Relaxed structures: TaNbN2

The amount of Sn in TaNbN2 was varied, by putting it in place of one Nb atom (site 1 of 4) in cells of 48 and 16 atoms. In each cell the atoms and the lattice relaxed.

Sn substituting for Nb (site 1 of 4) in TaNbN2 (P3m1), 8.33% Sn, relaxed in r2SCAN:
{"group": "P31m", "cell": {"a": 5.136, "c": 22.562}, "sites": [["N", "3c", 0, 0.3333, 0.7485], ["N", "3c", 0, 0.3333, 0.6246], ["N", "3c", 0, 0.3333, 0.3767], ["N", "3c", 0, 0.3333, 0.5001], ["N", "3c", 0, 0.3341, 0.8724], ["N", "3c", 0, 0.3342, 0.253], ["N", "3c", 0, 0.3493, 0.1307], ["N", "3c", 0, 0.3494, 0.9941], ["Nb", "1a", 0, 0, 0.5629], ["Nb", "1a", 0, 0, 0.8103], ["Nb", "2b", "1/3", "2/3", 0.0623], ["Nb", "2b", "1/3", "2/3", 0.5629], ["Nb", "2b", "1/3", "2/3", 0.8103], ["Nb", "3c", 0, 0.6667, 0.6866], ["Sn", "1a", 0, 0, 0.0618], ["Ta", "1a", 0, 0, 0.3145], ["Ta", "2b", "1/3", "2/3", 0.3145], ["Ta", "3c", 0, 0.6667, 0.4389], ["Ta", "3c", 0, 0.6681, 0.9344], ["Ta", "3c", 0, 0.6683, 0.1901]]}

Sn substituting for Nb (site 1 of 4) in TaNbN2 (P3m1), 8.33% Sn, relaxed in PBEsol:
{"group": "P31m", "cell": {"a": 5.125, "c": 22.288}, "sites": [["N", "3c", 0, 0.6476, 0.9939], ["N", "3c", 0, 0.6479, 0.1307], ["N", "3c", 0, 0.6651, 0.8722], ["N", "3c", 0, 0.6652, 0.253], ["N", "3c", 0, 0.6666, 0.5005], ["N", "3c", 0, 0.6667, 0.6247], ["N", "3c", 0, 0.6667, 0.3769], ["N", "3c", 0, 0.6668, 0.7483], ["Nb", "1a", 0, 0, 0.5631], ["Nb", "1a", 0, 0, 0.8101], ["Nb", "2b", "1/3", "2/3", 0.0622], ["Nb", "2b", "1/3", "2/3", 0.5631], ["Nb", "2b", "1/3", "2/3", 0.8101], ["Nb", "3c", 0, 0.3333, 0.6866], ["Sn", "1a", 0, 0, 0.0618], ["Ta", "1a", 0, 0, 0.3146], ["Ta", "2b", "1/3", "2/3", 0.3147], ["Ta", "3c", 0, 0.3303, 0.1902], ["Ta", "3c", 0, 0.3304, 0.9341], ["Ta", "3c", 0, 0.3333, 0.4391]]}

Sn substituting for Nb (site 1 of 4) in TaNbN2 (P3m1), 25% Sn, relaxed in r2SCAN:
16
Lattice="2.9861 0 0 -1.493 2.586 0 0 0 23.5113" pbc="T T T"
Sn -0.105 1.674 1.475
N -0.105 1.674 3.675
Ta 1.388 2.536 4.854
N -0.105 1.674 6.309
Ta 1.388 0.812 7.661
N -0.105 1.674 9.062
Ta 1.388 2.536 10.459
N -0.105 1.674 11.832
Nb 1.388 0.812 13.248
N -0.105 1.674 14.634
Nb 1.388 2.536 16.028
N -0.105 1.674 17.418
Nb 1.388 0.812 18.809
N -0.105 1.674 20.178
Ta 1.388 2.536 21.611
N -0.105 1.674 22.798

Sn substituting for Nb (site 1 of 4) in TaNbN2 (P3m1), 25% Sn, relaxed in PBEsol:
16
Lattice="2.9752 0 0 -1.4876 2.5766 0 0 0 23.3037" pbc="T T T"
Sn -0.105 1.668 1.46
N -0.105 1.668 3.651
Ta 1.383 2.526 4.836
N -0.105 1.668 6.27
Ta 1.383 0.809 7.611
N -0.105 1.668 8.997
Ta 1.383 2.526 10.379
N -0.105 1.668 11.741
Nb 1.383 0.809 13.134
N -0.105 1.668 14.502
Nb 1.383 2.526 15.879
N -0.105 1.668 17.249
Nb 1.383 0.809 18.624
N -0.105 1.668 19.977
Ta 1.383 2.526 21.391
N -0.105 1.668 22.583
